Relaxed structures: CoAs2O6

Films of CoAs2O6 with (11-20) faces were cut to different thicknesses. Each has the bulk's composition, and bare surfaces. The in-plane lattice was held at the bulk's, and all atoms relaxed.

CoAs2O6 (P-31m), spin-polarized, not the ground state, relaxed in HSE06:
{"group": "P-31m", "cell": {"a": 4.773, "c": 4.519}, "sites": [["As", "2d", "1/3", "2/3", 0.5], ["Co", "1a", 0, 0, 0], ["O", "6k", 0, 0.3642, 0.2785]]}

The (11-20) surface of CoAs2O6 (P-31m), 4.8 Å film, spin-polarized, not the ground state, relaxed in HSE06:
18
Lattice="4.5195 0 0 0 8.2662 0 0 0 17.1244" pbc="T T F"
O 1.254 2.582 6.455
O 1.254 5.684 6.455
O 1.016 0 6.733
As 1.882 1.385 7.436
Co 0.439 4.133 7.376
As 1.882 6.882 7.436
O 3.084 0 7.785
O 3.286 2.583 8.076
O 3.286 5.683 8.076
O 1.234 1.55 9.048
O 1.234 6.716 9.048
O 1.436 4.133 9.339
Co 4.081 0 9.748
As 2.638 2.749 9.689
As 2.638 5.518 9.689
O 3.504 4.133 10.391
O 3.265 1.551 10.669
O 3.265 6.715 10.669

The (11-20) surface of CoAs2O6 (P-31m), 4.8 Å film, spin-polarized, not the ground state, relaxed in PBEsol:
18
Lattice="4.4316 0 0 0 8.311 0 0 0 17.1244" pbc="T T F"
O 1.11 2.657 6.511
O 1.11 5.654 6.511
O 1.112 0 6.573
As 1.896 1.407 7.404
Co 0.402 4.156 7.416
As 1.896 6.904 7.404
O 3.136 0 7.854
O 3.24 2.672 8.089
O 3.24 5.639 8.089
O 1.192 1.484 9.035
O 1.192 6.827 9.035
O 1.296 4.156 9.271
Co 4.029 0 9.709
As 2.535 2.748 9.72
As 2.535 5.563 9.72
O 3.321 1.499 10.613
O 3.32 4.156 10.551
O 3.321 6.812 10.613

The (11-20) surface of CoAs2O6 (P-31m), 4.8 Å film, spin-polarized, not the ground state, relaxed in r2SCAN:
18
Lattice="4.4771 0 0 0 8.2908 0 0 0 17.1244" pbc="T T F"
O 1.196 2.615 6.475
O 1.196 5.676 6.475
O 1.03 0 6.67
As 1.867 1.394 7.419
Co 0.385 4.145 7.407
As 1.867 6.896 7.419
O 3.091 0 7.798
O 3.27 2.625 8.082
O 3.27 5.665 8.082
O 1.207 1.52 9.043
O 1.207 6.771 9.043
O 1.386 4.145 9.327
Co 4.092 0 9.718
As 2.61 2.751 9.705
As 2.61 5.54 9.705
O 3.447 4.145 10.455
O 3.281 1.531 10.65
O 3.281 6.76 10.65

The (11-20) surface of CoAs2O6 (P-31m), 7.2 Å film, spin-polarized, not the ground state, relaxed in PBEsol:
27
Lattice="4.4316 0 0 0 8.311 0 0 0 19.5236" pbc="T T F"
O 1.175 0 6.523
O 1.117 2.622 6.459
O 1.117 5.689 6.459
Co 0.441 4.156 7.282
As 1.967 1.4 7.365
As 1.967 6.911 7.365
O 3.163 0 7.838
O 3.133 2.623 8.176
O 3.133 5.688 8.176
O 1.131 1.443 8.962
O 1.131 6.868 8.962
O 1.165 4.156 9.132
Co 0 0 9.762
As 2.216 2.758 9.762
As 2.216 5.553 9.762
O 3.266 4.156 10.392
O 3.3 1.443 10.562
O 3.3 6.868 10.562
O 1.298 2.623 11.347
O 1.298 5.688 11.347
O 1.269 0 11.686
As 2.465 1.4 12.159
Co 3.99 4.156 12.242
As 2.465 6.911 12.159
O 3.257 0 13
O 3.314 2.622 13.064
O 3.314 5.689 13.064

The (11-20) surface of CoAs2O6 (P-31m), 7.2 Å film, spin-polarized, not the ground state, relaxed in r2SCAN:
27
Lattice="4.4771 0 0 0 8.2908 0 0 0 19.5236" pbc="T T F"
O 1.159 2.587 6.457
O 1.159 5.704 6.457
O 1.13 0 6.595
Co 0.379 4.145 7.275
As 1.952 1.394 7.378
As 1.952 6.897 7.378
O 3.148 0 7.795
O 3.141 2.598 8.183
O 3.141 5.693 8.183
O 1.154 1.456 8.973
O 1.154 6.835 8.973
O 1.199 4.145 9.154
Co 0 0 9.762
As 2.239 2.758 9.762
As 2.239 5.533 9.762
O 3.278 4.145 10.37
O 3.323 1.456 10.55
O 3.323 6.835 10.55
O 1.336 2.598 11.341
O 1.336 5.693 11.341
O 1.329 0 11.728
As 2.525 1.394 12.146
As 2.525 6.897 12.146
Co 4.098 4.145 12.249
O 3.347 0 12.928
O 3.318 2.587 13.067
O 3.318 5.704 13.067

The (11-20) surface of CoAs2O6 (P-31m), 9.6 Å film, spin-polarized, not the ground state, relaxed in PBEsol:
36
Lattice="4.4316 0 0 0 8.311 0 0 0 21.9228" pbc="T T F"
O 1.131 2.617 6.444
O 1.131 5.694 6.444
O 1.175 0 6.528
Co 0.47 4.156 7.261
As 1.951 1.399 7.378
As 1.951 6.912 7.378
O 3.145 0 7.873
O 3.144 2.611 8.166
O 3.144 5.7 8.166
O 1.111 1.461 8.962
O 1.111 6.85 8.962
O 1.192 4.156 9.113
Co 4.331 0 9.749
As 2.25 2.767 9.746
As 2.25 5.544 9.746
O 3.268 4.156 10.401
O 3.209 1.472 10.616
O 3.209 6.839 10.616
O 1.223 2.683 11.306
O 1.223 5.628 11.306
O 1.164 0 11.522
As 2.182 1.388 12.176
Co 0.1 4.156 12.174
As 2.182 6.923 12.176
O 3.24 0 12.81
O 3.321 2.695 12.961
O 3.321 5.617 12.961
O 1.287 1.545 13.756
O 1.287 6.767 13.756
O 1.286 4.156 14.049
As 2.481 2.756 14.545
As 2.481 5.555 14.545
Co 3.962 0 14.662
O 3.257 4.156 15.395
O 3.3 1.538 15.479
O 3.3 6.773 15.479

The (11-20) surface of CoAs2O6 (P-31m), 9.6 Å film, spin-polarized, not the ground state, relaxed in r2SCAN:
36
Lattice="4.4771 0 0 0 8.2908 0 0 0 21.9228" pbc="T T F"
O 1.173 2.582 6.444
O 1.173 5.709 6.444
O 1.115 0 6.603
Co 0.411 4.145 7.251
As 1.931 1.389 7.392
As 1.931 6.901 7.392
O 3.123 0 7.825
O 3.151 2.578 8.179
O 3.151 5.713 8.179
O 1.126 1.473 8.976
O 1.126 6.818 8.976
O 1.228 4.145 9.128
As 2.267 2.761 9.746
As 2.267 5.53 9.746
Co 4.383 0 9.783
O 3.285 4.145 10.377
O 3.218 1.479 10.622
O 3.218 6.812 10.622
O 1.259 2.667 11.301
O 1.259 5.624 11.301
O 1.193 0 11.546
Co 0.094 4.145 12.14
As 2.21 1.384 12.177
As 2.21 6.906 12.177
O 3.249 0 12.795
O 3.351 2.672 12.946
O 3.351 5.618 12.946
O 1.326 1.567 13.744
O 1.326 6.723 13.744
O 1.354 4.145 14.098
As 2.546 2.756 14.531
As 2.546 5.535 14.531
Co 4.066 0 14.672
O 3.362 4.145 15.32
O 3.304 1.563 15.478
O 3.304 6.727 15.478
